Relaxed structures: Rb2PbZnBr6

In Rb2PbZnBr6 at 1.5 GPa, every Zn atom was replaced by Mg, Cu or Cd. Each began in the structure of Rb2PbZnBr6, and the atoms and the lattice relaxed at 1.5 GPa within its symmetry.

Rb2PbMgBr6 (P4/mmm), at 1.5 GPa, relaxed in PBE (GPAW):
{"group": "P4/mmm", "cell": {"a": 5.66, "c": 10.997}, "sites": [["Br", "2e", 0, 0.5, 0.5], ["Br", "2f", 0, 0.5, 0], ["Br", "2h", 0.5, 0.5, 0.2695], ["Mg", "1d", 0.5, 0.5, 0.5], ["Pb", "1c", 0.5, 0.5, 0], ["Rb", "2g", 0, 0, 0.2723]]}

Rb2PbCuBr6 (P4/mmm), at 1.5 GPa, relaxed in PBE (GPAW):
{"group": "P4/mmm", "cell": {"a": 5.609, "c": 10.628}, "sites": [["Br", "2e", 0, 0.5, 0.5], ["Br", "2f", 0, 0.5, 0], ["Br", "2h", 0.5, 0.5, 0.2717], ["Cu", "1d", 0.5, 0.5, 0.5], ["Pb", "1c", 0.5, 0.5, 0], ["Rb", "2g", 0, 0, 0.2851]]}

Rb2PbCdBr6 (P4/mmm), at 1.5 GPa, relaxed in PBE (GPAW):
{"group": "P4/mmm", "cell": {"a": 5.711, "c": 11.185}, "sites": [["Br", "2e", 0, 0.5, 0.5], ["Br", "2f", 0, 0.5, 0], ["Br", "2h", 0.5, 0.5, 0.2634], ["Cd", "1d", 0.5, 0.5, 0.5], ["Pb", "1c", 0.5, 0.5, 0], ["Rb", "2g", 0, 0, 0.2713]]}
